Crystal record: W6FeNi (Pm-3)

W6FeNi was modelled from V6FeNi (Pm-3) by replacing V by W.

Method
The geometry is from PBE (420 eV cutoff) under symmetry constraints. Single-point runs followed with r2SCAN. Values from the machine-learned potential SevenNet-l3i5 follow a separate relaxation.

Computing times, on virtual CPUs of a shared Intel Xeon (Granite Rapids) server
Method | k-points | One run
PBE | 8×8×8 | 2.3 min on 2 CPUs
r2SCAN | 8×8×8 | 2.6 min on 2 CPUs
SevenNet-l3i5 | n/a | under 1 s on 1 CPU
One run is the wall time to compute the 8-atom cell from scratch, at fixed geometry with those k-points, plus any analysis of its bands, orbitals and charges, which differs between methods.

The density of states is a broadened average over interpolated bands, and can be 20% or more from the value at the Fermi level itself. Bulk W6FeNi was computed with parallel spins. At its relaxed geometry under PBE, the lower of two antiparallel starts ends within 15 meV per magnetic atom, so the true order is left open.

Properties
Property | Method and value
Formation energy (eV/atom) | PBE gives 0.127, SevenNet-l3i5 gives 0.159
Spin moment per atom (μB) | PBE gives 0.27, r2SCAN gives 0.38
Volume per atom (Å³) | PBE gives 14.95, SevenNet-l3i5 gives 15.14
Bulk modulus (GPa) | SevenNet-l3i5 gives 229
Density of states at E_F (states/eV per atom) | PBE gives 0.91, r2SCAN gives 0.76

It has no band gap in PBE.

Stability
At 0 K, SevenNet-l3i5 finds it unstable, with imaginary vibration in a supercell of 64 atoms (down to 43i cm⁻¹). In PBE it is unstable against its elements.

Structure
Cubic, Pm-3 (No. 200), with a = 4.927 Å
W 6f (0, 1/2, 0.251)
Fe 1b (1/2, 1/2, 1/2)
Ni 1a (0, 0, 0)